Relaxed structures from a DFT study of Zr on Mo's site in MoS2 (R3m)

They can include metastable forms and reference structures, such as a clean host or a free molecule. Learned potentials proposed many of the starting structures, and made any amorphous part.

A periodic cell (Mo15S32Zr, charge +2), relaxed in DD-RSH-CAM:
48
Lattice="6.3508 -3.6667 -6.1949 0 7.3333 -6.1949 6.3508 3.6667 6.1949" pbc="T T T"
S 3.23 3.634 -7.757
S 9.474 3.634 -7.759
S 1.712 6.346 -7.751
S 6.351 -1.683 -7.742
S 4.756 0.955 -7.732
S 7.95 0.952 -7.732
S 6.351 3.67 -7.739
S 10.993 6.35 -7.749
S 4.806 6.406 -7.745
S 7.893 6.405 -7.75
Mo 4.753 -0.853 -6.19
Mo 7.954 -0.857 -6.19
Mo 6.354 1.845 -6.194
Mo 1.709 4.521 -6.197
Mo 10.996 4.52 -6.2
Mo 4.776 4.582 -6.198
Mo 7.929 4.583 -6.2
Mo 3.262 7.322 -6.2
Mo 6.354 7.319 -6.193
Mo 9.434 7.317 -6.203
S 4.755 0.963 -4.654
S 7.953 0.961 -4.654
S 6.353 3.672 -4.655
S 10.99 6.344 -4.655
S 6.352 -1.691 -4.646
S 3.229 3.635 -4.638
S 9.476 3.636 -4.641
S 1.712 6.343 -4.649
S 4.806 6.409 -4.644
S 7.897 6.406 -4.643
S 3.171 1.826 -1.535
S 6.352 1.843 -1.52
S 9.535 1.827 -1.535
S 4.773 4.586 -1.541
S 7.933 4.585 -1.541
S 6.353 7.367 -1.508
Mo 7.972 2.749 -0.001
Mo 4.734 2.75 -0.001
Mo 3.195 5.502 -0.004
Mo 6.354 5.518 -0.007
Mo 9.51 5.501 -0.002
Zr 6.357 10.991 -0.009
S 3.176 1.826 1.534
S 6.352 1.847 1.519
S 9.531 1.823 1.532
S 4.775 4.588 1.536
S 7.93 4.586 1.537
S 6.351 7.378 1.493

A periodic cell (Mo15S32Zr, charge +1, net moment 1 μB), relaxed in DD-RSH-CAM:
48
Lattice="6.3508 -3.6667 -6.1949 0 7.3333 -6.1949 6.3508 3.6667 6.1949" pbc="T T T"
S 6.351 -1.688 -7.758
S 3.218 3.638 -7.76
S 9.487 3.637 -7.761
S 1.708 6.35 -7.77
S 7.896 6.403 -7.76
S 10.995 6.351 -7.768
S 4.762 0.963 -7.741
S 7.948 0.957 -7.74
S 6.352 3.668 -7.747
S 4.805 6.407 -7.75
Mo 4.764 -0.84 -6.199
Mo 7.947 -0.849 -6.198
Mo 6.357 1.852 -6.198
Mo 1.675 4.533 -6.211
Mo 11.035 4.526 -6.213
Mo 4.775 4.577 -6.207
Mo 7.931 4.58 -6.209
Mo 3.255 7.313 -6.209
Mo 9.432 7.306 -6.214
S 6.35 -1.7 -4.651
S 4.76 0.965 -4.655
S 7.95 0.961 -4.654
S 3.216 3.646 -4.651
S 9.49 3.648 -4.651
S 6.354 3.678 -4.663
S 1.705 6.352 -4.655
S 4.804 6.408 -4.663
S 7.9 6.404 -4.655
S 10.995 6.352 -4.661
S 3.172 1.836 -1.531
S 6.352 1.843 -1.534
S 9.537 1.833 -1.529
S 4.769 4.585 -1.539
S 7.938 4.584 -1.541
S 6.352 7.345 -1.529
Mo 6.358 -0.002 -0.011
Mo 4.751 2.748 -0.003
Mo 7.958 2.749 -0.004
Mo 3.181 5.506 -0.005
Mo 6.356 5.505 -0.007
Mo 9.524 5.503 -0.005
S 3.171 1.831 1.517
S 6.354 1.84 1.524
S 9.538 1.825 1.511
S 4.771 4.588 1.532
S 7.938 4.587 1.533
S 6.351 7.359 1.498
Zr 6.354 3.656 6.173

A periodic cell (Mo15S32Zr), relaxed in DD-RSH-CAM:
48
Lattice="6.3508 -3.6667 -6.1949 0 7.3333 -6.1949 6.3508 3.6667 6.1949" pbc="T T T"
S 1.704 6.352 -7.751
S 11.005 6.353 -7.752
S 6.353 -1.692 -7.746
S 4.762 0.959 -7.739
S 7.946 0.958 -7.739
S 3.208 3.643 -7.738
S 9.5 3.643 -7.739
S 6.353 3.665 -7.746
S 4.802 6.409 -7.735
S 7.905 6.408 -7.737
Mo 4.763 -0.847 -6.193
Mo 7.947 -0.849 -6.193
Mo 3.185 1.835 -6.195
Mo 9.525 1.835 -6.196
Mo 6.355 1.854 -6.197
Mo 1.636 4.544 -6.204
Mo 11.073 4.544 -6.205
Mo 4.784 4.571 -6.203
Mo 7.925 4.57 -6.204
Mo 3.243 7.307 -6.197
Mo 9.465 7.306 -6.2
S 3.208 3.651 -4.661
S 6.355 3.673 -4.655
S 9.501 3.651 -4.662
S 1.702 6.356 -4.65
S 4.802 6.408 -4.663
S 7.907 6.407 -4.664
S 11.005 6.356 -4.652
S 6.354 -1.694 -4.645
S 4.764 0.964 -4.649
S 7.946 0.963 -4.65
S 3.17 1.838 -1.518
S 6.354 1.841 -1.529
S 9.538 1.838 -1.518
S 4.766 4.582 -1.531
S 7.942 4.582 -1.531
S 6.355 7.332 -1.529
Mo 6.355 0.002 -0.004
Mo 4.759 2.747 0.005
Mo 7.95 2.748 0.004
Mo 6.355 5.497 -0.001
Zr 6.355 10.99 -0.008
S 3.169 1.836 1.521
S 6.355 1.838 1.534
S 9.541 1.836 1.519
S 4.767 4.588 1.535
S 7.942 4.587 1.536
S 6.354 7.341 1.514
